Orthorhombic CaFe2Te4 from first principles

This crystal was derived from CaMn2Se4 (Fd-3m; itself made from ZnMn2Se4 by substitution) by replacing Mn by Fe, then replacing Se by Te.

How was it computed?
PBE: plane-wave DFT (our DFT code), gave the structure
AM05: plane-wave DFT (VASP), at the PBE geometry

Computing times, on virtual CPUs of a shared Intel Xeon (Granite Rapids) server
Method | k-points | One run
PBE (our DFT code) | 5×5×5 | 2.3 min on 4 CPUs
AM05 (VASP) | 5×5×5 | not given
One run is the wall time to compute the 14-atom cell from scratch, at fixed geometry with those k-points, plus any analysis of its bands, orbitals and charges, which differs between methods.

To within 0.02 Å, the relaxed crystal has the higher symmetry I41/amd. A machine-learned potential finds that this structure, once disturbed, distorts and gains at least 68 meV per atom. In a test of crystals so near a higher symmetry, about one in twenty had stopped over 1 meV per atom short of its minimum. The density of states is a broadened average over interpolated bands, and can be 20% or more from the value at the Fermi level itself. Bulk CaFe2Te4 was computed with one antiparallel order, which can lower its symmetry. At its relaxed geometry under PBE, the parallel order ends about 70 meV per magnetic atom higher, and no other order was tried.

Where are the atoms?
The crystal is orthorhombic (Imma). Its primitive cell in extended XYZ format, in Å:
14
Lattice="0.0005 5.68 6.1417 5.68 0.0005 6.1417 5.6805 5.6805 0" pbc="T T T"
Ca 8.521 8.521 9.213
Ca 5.681 5.681 6.142
Fe 1.42 4.26 4.606
Fe 4.26 1.42 4.606
Fe 4.26 4.26 1.535
Fe 1.42 1.42 1.535
Te 10.117 6.924 7.285
Te 6.924 10.117 7.285
Te 6.924 6.924 11.14
Te 10.117 10.117 11.14
Te 4.084 7.277 8.069
Te 7.277 4.084 8.069
Te 7.277 7.277 4.214
Te 4.084 4.084 4.214

What is known of its stability?
The machine-learned potential MACE-MPA-0 relaxes the crystal into a higher symmetry, or very nearly so.

What does the calculation predict?
Property | Method and value
Formation energy (eV/atom) | PBE gives −0.190
Volume per atom (Å³) | PBE gives 28.31
Density of states within 0.4 eV of E_F (states/eV per atom) | PBE gives 1.00, AM05 gives 1.18

It has no band gap in PBE, and the states at the Fermi level are mainly Fe d.